Relaxed structures: Sn3GeO8

In Sn3GeO8, one Sn atom in 6 (site 2 of 2) was replaced by Ga, Sb or Bi. All runs used one cell of 24 atoms, in which the atoms and the lattice relaxed.

Ga substituting for Sn (site 2 of 2) in Sn3GeO8 (Immm), 1 in 6, spin-polarized, relaxed in LDA (VASP):
24
Lattice="-6.178 0 0 0 0 6.5321 0 6.5686 0" pbc="T T T"
Sn -4.634 0 0
Ga -1.533 0 0
O -1.429 2.015 0
O -4.738 2.058 0
Sn -3.064 3.284 0
Ge -0.017 3.284 0
O -4.738 4.511 0
O -1.429 4.553 0
O -3.038 0 1.315
O -0.054 0 1.267
O -0.003 3.284 1.934
O -3.092 3.284 1.98
Ge -3.08 0 3.266
Sn -0.013 0 3.266
O -4.528 1.233 3.266
O -1.656 1.243 3.266
Sn -4.635 3.284 3.266
Sn -1.549 3.284 3.266
O -4.528 5.336 3.266
O -1.656 5.326 3.266
O -3.092 3.284 4.552
O -0.003 3.284 4.598
O -3.038 0 5.217
O -0.054 0 5.265

Sb substituting for Sn (site 2 of 2) in Sn3GeO8 (Immm), 1 in 6, relaxed in LDA (VASP):
24
Lattice="-6.2807 0 0 0 0 6.6127 0 6.6016 0" pbc="T T T"
Sn -4.709 0 0
Sb -1.571 0 0
O -1.467 2.044 0
O -4.813 2.055 0
Ge -6.259 3.301 0
Sn -3.148 3.301 0
O -4.813 4.546 0
O -1.467 4.557 0
O -3.125 0 1.342
O -0.026 0 1.284
O -3.138 3.301 2.002
O -0.001 3.301 1.954
Ge -3.136 0 3.306
Sn -0.002 0 3.306
O -4.61 1.234 3.306
O -1.672 1.237 3.306
Sn -4.709 3.301 3.306
Sn -1.569 3.301 3.306
O -4.61 5.367 3.306
O -1.672 5.365 3.306
O -3.138 3.301 4.61
O -0.001 3.301 4.658
O -3.125 0 5.271
O -0.026 0 5.329

Bi substituting for Sn (site 2 of 2) in Sn3GeO8 (Immm), 1 in 6, spin-polarized, relaxed in LDA (VASP):
24
Lattice="-6.3212 0 0 0 0 6.6258 0 6.6525 0" pbc="T T T"
Sn -4.744 0 0
Bi -1.591 0 0
O -4.837 2.082 0
O -1.448 2.141 0
Ge -6.28 3.326 0
Sn -3.167 3.326 0
O -1.448 4.511 0
O -4.837 4.57 0
O -6.251 0 1.331
O -3.26 0 1.409
O -6.312 3.326 1.971
O -3.151 3.326 2.009
Ge -3.199 0 3.313
Sn 0 0 3.313
O -1.694 1.237 3.313
O -4.652 1.26 3.313
Sn -4.733 3.326 3.313
Sn -1.574 3.326 3.313
O -4.652 5.393 3.313
O -1.694 5.416 3.313
O -3.151 3.326 4.617
O -6.312 3.326 4.655
O -3.26 0 5.217
O -6.251 0 5.295
